Relaxed structures: MoCo3

In MoCo3, one Co atom in 18 was replaced by Ag, Pb or Bi. All runs used one cell of 24 atoms, in which the atoms and the lattice relaxed.

Ag substituting for Co in MoCo3 (P63/mmc), 1 in 18, spin-polarized, relaxed in r2SCAN:
24
Lattice="-2.5476 4.3992 4.1669 -2.5476 -4.3992 4.1669 5.0951 0 4.1668" pbc="T T T"
Co -1.264 -0.696 3.087
Co 1.274 -0.707 3.084
Co 0.008 1.449 3.126
Co -1.31 -3.71 5.208
Mo -2.66 -1.469 5.219
Mo 2.66 -1.469 5.198
Ag 0 -1.428 5.209
Co -1.289 0.748 5.192
Co 1.289 0.748 5.225
Co 3.859 0.709 5.22
Mo 0 2.928 5.209
Co -2.543 2.95 5.198
Mo -2.558 1.409 7.199
Co 2.547 -2.942 7.292
Co -3.859 -0.703 7.293
Co -1.274 -0.707 7.334
Co 1.264 -0.696 7.33
Co -0.008 1.449 7.291
Mo 2.548 1.482 7.292
Co 1.311 3.696 7.291
Mo 0.01 -2.99 7.385
Co -0.005 -1.449 9.386
Co -1.237 0.689 9.376
Co 1.236 0.709 9.364

Ag substituting for Co in MoCo3 (P63/mmc), 1 in 18, spin-polarized, relaxed in PBEsol:
24
Lattice="-2.5505 4.3751 4.0696 -2.5505 -4.3751 4.0696 5.1023 0 4.0704" pbc="T T T"
Co -1.267 -0.708 3
Co 1.271 -0.708 2.995
Co 0.009 1.413 3.052
Co -1.336 -3.676 5.073
Mo -2.64 -1.442 5.098
Ag 0.001 -1.412 5.087
Mo 2.641 -1.442 5.076
Co 3.882 0.718 5.086
Co -1.271 0.757 5.071
Co 1.272 0.757 5.104
Mo 0.001 2.937 5.087
Co -2.545 2.956 5.081
Mo -2.55 1.388 7.04
Co 2.552 -2.945 7.123
Co -3.875 -0.711 7.127
Co -0.008 1.413 7.122
Mo 2.552 1.445 7.123
Co 1.325 3.664 7.117
Mo 0.001 -2.987 7.205
Co -1.27 -0.708 7.179
Co 1.268 -0.708 7.174
Co -0.005 -1.419 9.163
Co -1.213 0.7 9.172
Co 1.221 0.718 9.159

Pb substituting for Co in MoCo3 (P63/mmc), 1 in 18, spin-polarized, relaxed in r2SCAN (doubtful):
24
Lattice="-2.5805 4.4105 4.1843 -2.5805 -4.4105 4.1843 5.1772 0 4.1945" pbc="T T T"
Co -1.305 -0.731 3.061
Co 1.322 -0.731 3.063
Co 0.01 1.436 3.142
Co -1.359 -3.715 5.219
Mo 2.75 -1.465 5.215
Pb 0.007 -1.392 5.235
Co -1.314 0.826 5.197
Co -2.559 2.991 5.234
Mo 0.007 2.982 5.235
Mo -2.737 -1.465 5.254
Co 3.939 0.739 5.25
Co 1.327 0.826 5.273
Mo -2.593 1.36 7.19
Co 2.595 -2.989 7.332
Co -3.917 -0.739 7.331
Co 0.003 1.436 7.328
Mo 2.595 1.455 7.332
Co 1.35 3.671 7.322
Co -1.309 -0.731 7.406
Co 1.319 -0.731 7.408
Mo 0.026 -3.05 7.464
Co -0.008 -1.419 9.42
Co -1.208 0.696 9.434
Co 1.252 0.739 9.413

Pb substituting for Co in MoCo3 (P63/mmc), 1 in 18, spin-polarized, relaxed in PBEsol:
24
Lattice="-2.5712 4.392 4.1053 -2.5712 -4.392 4.1053 5.1436 0 4.106" pbc="T T T"
Co -1.306 -0.719 3.008
Co 1.311 -0.72 2.998
Co 0.01 1.417 3.073
Co -1.356 -3.686 5.121
Mo 2.732 -1.471 5.103
Pb 0 -1.38 5.132
Co 3.93 0.712 5.146
Co -1.313 0.801 5.1
Mo 0 2.949 5.132
Co -2.558 2.979 5.134
Mo -2.731 -1.471 5.161
Co 1.314 0.801 5.164
Mo -2.581 1.357 7.04
Co 2.572 -2.955 7.185
Co -3.917 -0.709 7.2
Co -0.009 1.417 7.191
Mo 2.572 1.461 7.185
Co 1.347 3.683 7.169
Mo 0.011 -3.035 7.329
Co -1.31 -0.72 7.266
Co 1.307 -0.719 7.256
Co -0.012 -1.413 9.235
Co -1.214 0.707 9.248
Co 1.214 0.712 9.224

Bi substituting for Co in MoCo3 (P63/mmc), 1 in 18, spin-polarized, relaxed in r2SCAN (doubtful):
24
Lattice="-2.5808 4.4228 4.1881 -2.5808 -4.4228 4.1881 5.1799 0 4.1995" pbc="T T T"
Co -1.317 -0.734 3.064
Co 1.323 -0.733 3.062
Co 0.009 1.442 3.145
Co -1.358 -3.727 5.225
Mo 2.758 -1.476 5.222
Bi 0.008 -1.392 5.24
Co -1.314 0.83 5.201
Co -2.557 3.003 5.241
Mo 0.008 2.987 5.24
Mo -2.743 -1.476 5.257
Co 3.941 0.741 5.261
Co 1.33 0.83 5.279
Mo -2.599 1.361 7.19
Co 2.598 -2.995 7.34
Co -3.918 -0.74 7.341
Co 0.006 1.442 7.334
Mo 2.598 1.467 7.34
Co 1.352 3.682 7.327
Co -1.308 -0.733 7.417
Co 1.333 -0.734 7.416
Mo 0.033 -3.061 7.478
Co -0.009 -1.42 9.427
Co -1.207 0.695 9.443
Co 1.254 0.741 9.419

Bi substituting for Co in MoCo3 (P63/mmc), 1 in 18, spin-polarized, relaxed in PBEsol:
24
Lattice="-2.573 4.3963 4.1131 -2.573 -4.3963 4.1131 5.1441 0 4.1119" pbc="T T T"
Co -1.312 -0.721 3.018
Co 1.316 -0.722 3.004
Co 0.009 1.42 3.076
Co -1.356 -3.69 5.135
Mo 2.743 -1.482 5.108
Bi -0.001 -1.37 5.141
Co -1.322 0.806 5.108
Mo -0.001 2.948 5.141
Co -2.558 2.99 5.144
Mo -2.744 -1.482 5.174
Co 3.931 0.707 5.159
Co 1.32 0.806 5.174
Mo -2.588 1.358 7.046
Co 2.571 -2.958 7.197
Co -3.921 -0.709 7.216
Co -0.011 1.42 7.206
Mo 2.571 1.47 7.197
Co 1.346 3.687 7.179
Mo 0.013 -3.038 7.349
Co -1.318 -0.722 7.278
Co 1.311 -0.721 7.264
Co 1.212 0.707 9.234
Co -0.017 -1.407 9.251
Co -1.219 0.706 9.26
